Relaxed structures: Fe8S4TeSe3

A uniaxial stress strained Fe8S4TeSe3 along [100]. Positive strain is tensile. The atoms and the rest of the lattice relaxed, so that the only stress is the imposed one.

Fe8S4TeSe3 (I4mm), +1.2% uniaxial strain along [100], relaxed in r2SCAN+D3(BJ) (VASP):
{"group": "Imm2", "cell": {"a": 7.194, "b": 7.329, "c": 10.587}, "sites": [["Fe", "4c", 0.2468, 0.5, 0.4952], ["Fe", "4c", 0.2492, 0, 0.4971], ["Fe", "4d", 0, 0.2493, 0.5], ["Fe", "4d", 0, 0.2533, 0.998], ["S", "8e", 0.2496, 0.2497, 0.3916], ["Se", "2a", 0, 0, 0.6312], ["Se", "2b", 0, 0.5, 0.1301], ["Se", "2b", 0, 0.5, 0.6301], ["Te", "2a", 0, 0, 0.1501]]}

Fe8S4TeSe3 (I4mm), +1.2% uniaxial strain along [100], relaxed in rev-vdW-DF2 (VASP):
{"group": "Imm2", "cell": {"a": 7.216, "b": 7.348, "c": 10.579}, "sites": [["Fe", "4c", 0.247, 0, 0.4953], ["Fe", "4c", 0.2492, 0.5, 0.4974], ["Fe", "4d", 0, 0.2468, 0.9981], ["Fe", "4d", 0, 0.2507, 0.5003], ["S", "8e", 0.2495, 0.2503, 0.3886], ["Se", "2a", 0, 0, 0.1327], ["Se", "2a", 0, 0, 0.6327], ["Se", "2b", 0, 0.5, 0.6339], ["Te", "2b", 0, 0.5, 0.1526]]}

Fe8S4TeSe3 (I4mm), +2.4% uniaxial strain along [100], relaxed in r2SCAN+D3(BJ) (VASP):
{"group": "Imm2", "cell": {"a": 7.148, "b": 7.416, "c": 10.554}, "sites": [["Fe", "4c", 0.2468, 0.5, 0.5063], ["Fe", "4c", 0.2492, 0, 0.5044], ["Fe", "4d", 0, 0.2494, 0.4985], ["Fe", "4d", 0, 0.2534, 0.0007], ["S", "8e", 0.2495, 0.2498, 0.6082], ["Se", "2a", 0, 0, 0.3689], ["Se", "2b", 0, 0.5, 0.37], ["Se", "2b", 0, 0.5, 0.87], ["Te", "2a", 0, 0, 0.8499]]}

Fe8S4TeSe3 (I4mm), +2.4% uniaxial strain along [100], relaxed in rev-vdW-DF2 (VASP):
{"group": "Imm2", "cell": {"a": 7.173, "b": 7.436, "c": 10.539}, "sites": [["Fe", "4c", 0.247, 0.5, 0.5061], ["Fe", "4c", 0.2491, 0, 0.5041], ["Fe", "4d", 0, 0.2493, 0.4983], ["Fe", "4d", 0, 0.2533, 0.0006], ["S", "8e", 0.2495, 0.2498, 0.6112], ["Se", "2a", 0, 0, 0.3662], ["Se", "2b", 0, 0.5, 0.3674], ["Se", "2b", 0, 0.5, 0.8674], ["Te", "2a", 0, 0, 0.8474]]}

Fe8S4TeSe3 (I4mm), +3.6% uniaxial strain along [100], relaxed in r2SCAN+D3(BJ) (VASP):
{"group": "Imm2", "cell": {"a": 7.103, "b": 7.502, "c": 10.515}, "sites": [["Fe", "4c", 0.2468, 0, 0.5077], ["Fe", "4c", 0.2491, 0.5, 0.5059], ["Fe", "4d", 0, 0.2465, 0.9993], ["Fe", "4d", 0, 0.2506, 0.4971], ["S", "8e", 0.2495, 0.2501, 0.6081], ["Se", "2a", 0, 0, 0.37], ["Se", "2a", 0, 0, 0.87], ["Se", "2b", 0, 0.5, 0.369], ["Te", "2b", 0, 0.5, 0.8499]]}

Fe8S4TeSe3 (I4mm), +3.6% uniaxial strain along [100], relaxed in rev-vdW-DF2 (VASP):
{"group": "Imm2", "cell": {"a": 7.13, "b": 7.523, "c": 10.494}, "sites": [["Fe", "4c", 0.2469, 0, 0.4924], ["Fe", "4c", 0.2491, 0.5, 0.4944], ["Fe", "4d", 0, 0.2466, 0.0007], ["Fe", "4d", 0, 0.2506, 0.5031], ["S", "8e", 0.2494, 0.2502, 0.389], ["Se", "2a", 0, 0, 0.1325], ["Se", "2a", 0, 0, 0.6326], ["Se", "2b", 0, 0.5, 0.6338], ["Te", "2b", 0, 0.5, 0.1526]]}

Fe8S4TeSe3 (I4mm), +3.6% uniaxial strain along [100], other dimensions held, relaxed in r2SCAN+D3(BJ) (VASP):
{"group": "Imm2", "cell": {"a": 7.242, "b": 7.502, "c": 10.613}, "sites": [["Fe", "4c", 0.2466, 0, 0.5062], ["Fe", "4c", 0.2493, 0.5, 0.5045], ["Fe", "4d", 0, 0.2464, 0.0008], ["Fe", "4d", 0, 0.2506, 0.4988], ["S", "8e", 0.2496, 0.2502, 0.6056], ["Se", "2a", 0, 0, 0.3723], ["Se", "2a", 0, 0, 0.8723], ["Se", "2b", 0, 0.5, 0.3715], ["Te", "2b", 0, 0.5, 0.8523]]}

Fe8S4TeSe3 (I4mm), +3.6% uniaxial strain along [100], other dimensions held, relaxed in rev-vdW-DF2 (VASP):
{"group": "Imm2", "cell": {"a": 7.261, "b": 7.523, "c": 10.611}, "sites": [["Fe", "4c", 0.2467, 0, 0.5061], ["Fe", "4c", 0.2492, 0.5, 0.5042], ["Fe", "4d", 0, 0.2465, 0.0006], ["Fe", "4d", 0, 0.2506, 0.4985], ["S", "8e", 0.2495, 0.2502, 0.6084], ["Se", "2a", 0, 0, 0.37], ["Se", "2a", 0, 0, 0.87], ["Se", "2b", 0, 0.5, 0.369], ["Te", "2b", 0, 0.5, 0.85]]}
